Relaxed structures: Sn2Ge2STe3

One point defect at a time was put into Sn2Ge2STe3: Te vacancy (next to 1 Ge and 2 Sn); S-on-Te antisite (next to 2 Ge and 1 Sn). The perfect cell has 32 atoms. Its lattice was held, and the atoms relaxed.

A neutral Te vacancy (next to 1 Ge and 2 Sn) in Sn2Ge2STe3 (Pm), 32-atom cell, relaxed in r2SCAN+rVV10:
31
Lattice="-9.3821 0 -0.1067 -4.691 8.2948 -0.0533 4.5543 0 -11.6668" pbc="T T T"
Ge -4.441 2.072 -10.075
Te -2.567 4.149 -10.143
Te -7.261 4.168 -10.144
Ge -4.436 6.221 -10.079
Te -7.261 8.274 -10.144
Te -2.567 8.294 -10.143
Ge 0.25 2.076 -10.022
Ge 0.233 6.221 -10.003
S -9.533 6.221 -7.77
S -4.778 2.065 -7.727
S -0.087 2.083 -7.674
S -4.731 6.221 -7.72
Sn -6.493 0.003 -7.29
Sn -6.385 4.158 -7.255
Sn -6.385 8.284 -7.255
Sn -1.802 4.144 -7.237
Ge -7.597 6.221 -4.684
Ge -7.454 2.066 -4.516
Ge -2.763 2.082 -4.463
Te -4.717 0.02 -4.394
Te -9.408 4.127 -4.447
Te -4.448 4.233 -4.319
Te -4.448 8.209 -4.319
Ge -2.461 6.221 -4.046
Te -7.179 6.221 -1.995
Te -7.159 2.054 -1.82
Te -2.468 2.093 -1.767
Sn -10.262 4.577 -1.606
Sn -10.262 7.865 -1.606
Sn -5.133 4.176 -1.411
Sn -5.133 8.266 -1.411

A neutral Te vacancy (next to 1 Ge and 2 Sn) in Sn2Ge2STe3 (Pm), 32-atom cell, relaxed in rVV10:
31
Lattice="-9.372 0 -0.1089 -4.686 8.5416 -0.0545 4.55 0 -11.9727" pbc="T T T"
Te 2.179 0.002 -10.392
Te -7.198 4.288 -10.442
Te -2.507 4.269 -10.446
Te -7.198 8.524 -10.442
Ge -4.432 2.136 -10.303
Ge -4.413 6.406 -10.326
Ge 0.254 2.135 -10.248
Ge 0.244 6.406 -10.248
S -9.474 6.406 -7.962
S -4.715 2.133 -7.898
S -4.658 6.406 -7.911
S -0.029 2.138 -7.843
Sn -11.162 8.54 -7.563
Sn -6.358 4.282 -7.471
Sn -1.79 4.273 -7.454
Sn -6.358 8.531 -7.471
Ge -7.575 6.406 -4.785
Ge -7.457 2.124 -4.613
Ge -2.771 2.147 -4.559
Te -9.439 4.261 -4.576
Te -4.753 0.01 -4.522
Te -4.511 4.351 -4.46
Te -4.511 8.461 -4.46
Ge -2.507 6.406 -4.112
Te -7.237 6.406 -2.033
Te -7.217 2.122 -1.851
Te -2.53 2.149 -1.797
Sn -10.27 4.688 -1.635
Sn -10.27 8.124 -1.635
Sn -5.146 4.306 -1.465
Sn -5.146 8.506 -1.465

A neutral S-on-Te antisite (next to 2 Ge and 1 Sn) in Sn2Ge2STe3 (Pm), 32-atom cell, relaxed in r2SCAN+rVV10:
32
Lattice="-9.3821 0 -0.1067 -4.691 8.2948 -0.0533 4.5543 0 -11.6668" pbc="T T T"
Te -7.254 4.122 -10.16
Te -2.552 0 -10.077
Ge -4.418 2.091 -10.118
Te -2.563 4.173 -10.107
Ge 0.273 6.203 -10.064
Ge 0.383 1.869 -9.996
Ge -4.308 6.425 -10.049
S 1.98 0 -9.825
S -4.858 2.05 -7.791
S -9.549 6.244 -7.845
S -0.054 2.042 -7.662
S -4.746 6.253 -7.715
Sn 2.811 0 -7.275
Sn -6.418 4.163 -7.284
Sn -1.721 0 -7.167
Sn -1.727 4.132 -7.23
Ge -7.536 2.079 -4.612
Ge -7.533 6.233 -4.576
Ge -2.845 6.215 -4.559
Ge -2.842 2.062 -4.523
Te -4.685 0 -4.371
Te -4.673 4.137 -4.37
Te -9.364 4.158 -4.423
Te 0.02 0 -4.281
Te -11.876 6.22 -1.961
Te -7.185 2.074 -1.907
Te -7.165 6.231 -1.865
Te -2.474 2.064 -1.812
Sn -5.172 0 -1.369
Sn -9.863 4.15 -1.402
Sn -0.453 0 -1.273
Sn -5.172 4.145 -1.348

A neutral S-on-Te antisite (next to 2 Ge and 1 Sn) in Sn2Ge2STe3 (Pm), 32-atom cell, relaxed in rVV10:
32
Lattice="-9.372 0 -0.1089 -4.686 8.5416 -0.0545 4.55 0 -11.9727" pbc="T T T"
Te -7.187 4.248 -10.462
Te -2.495 0 -10.374
Te -2.501 4.294 -10.408
Ge -4.403 2.16 -10.343
Ge 0.283 6.382 -10.289
Ge -4.274 6.626 -10.286
Ge 0.412 1.916 -10.231
S 2.06 0 -10.118
S -4.778 2.123 -7.961
S -9.464 6.419 -8.016
S -4.668 6.448 -7.892
S 0.018 2.093 -7.838
Sn 2.839 0 -7.491
Sn -6.382 4.293 -7.502
Sn -1.697 0 -7.382
Sn -1.696 4.249 -7.448
Ge -7.548 2.134 -4.714
Ge -7.54 6.414 -4.685
Ge -2.862 6.407 -4.66
Ge -2.854 2.128 -4.631
Te -9.414 4.281 -4.566
Te -4.737 0 -4.525
Te -4.728 4.26 -4.511
Te -0.047 0 -4.374
Te -11.928 6.408 -2.002
Te -7.242 2.134 -1.947
Te -2.543 2.131 -1.852
Te -7.229 6.411 -1.907
Sn -5.192 0 -1.44
Sn -9.883 4.278 -1.447
Sn -5.197 4.263 -1.393
Sn -0.504 0 -1.267
